Monoclinic Ge4SSe7 from first principles

The starting structure is that of GeSe2 (I-42d), with 1/8 of the Se replaced by S in one ordered arrangement.

r2SCAN: meta-GGA DFT (our DFT code), gave the structure
HSE06@PBE: hybrid DFT (GPAW), at the r2SCAN geometry
PBE: plane-wave DFT (our DFT code), relaxed for itself

Computing times, on virtual CPUs of a shared Intel Xeon (Granite Rapids) server
Method | k-points | One run
r2SCAN (our DFT code) | 5×5×3 | 2.5 min on 4 CPUs
r2SCAN (VASP) | 5×5×3 | not given
PBE (our DFT code) | 5×5×3 | 3.5 min on 2 CPUs
r2SCAN+D3(BJ) (VASP) | 5×5×3 | not given
HSE06@PBE (GPAW) | 3×3×2 | not given
One run is the wall time to compute the 12-atom cell from scratch, at fixed geometry with those k-points, plus any analysis of its bands, orbitals and charges, which differs between methods.

The HSE06@PBE k-mesh misses a band edge, which was reached by a step of 0.19 eV along the r2SCAN bands. The formation energy's elemental references include the S8 molecule.

The crystal is monoclinic (C2). Its primitive cell in extended XYZ format, in Å:
12
Lattice="2.4251 -4.9931 -2.9777 2.4251 -4.9931 2.9777 -11.2064 0.0392 0" pbc="T T T"
S -3.178 -4.973 2.406
Ge 2.632 -6.876 -1.847
Ge -8.988 -3.071 -1.847
Ge -2.964 -6.801 1.121
Ge -3.393 -3.146 1.121
Se -1.586 -2.525 -0.282
Se -1.188 -6.307 -0.37
Se 2.894 -8.695 -0.355
Se 2.425 -4.993 -0.428
Se -4.77 -7.422 -0.282
Se -9.25 -1.252 -0.355
Se -5.168 -3.64 -0.37

Method | Band gap (eV) | Formation energy (eV/atom) | Volume per atom (Å³) | Harmonic-mean electron mass (m_e)
r2SCAN | 2.05 | −0.323 | 27.72 | 1.143
HSE06@PBE | 2.59 | n/a | n/a | n/a
PBE | 1.68 | −0.264 | 29.14 | 1.583

In r2SCAN the gap is indirect; the valence edge is mainly Se p; the conduction edge is mainly Se p and Ge s. Local-orbital PBE+D3(BJ) in the program CP2K disagrees on the harmonic-mean electron mass, giving 0.467 m_e.

At 0 K, the machine-learned potential PET-OMat-S+D3(BJ) finds no imaginary vibration in a supercell of 48 atoms.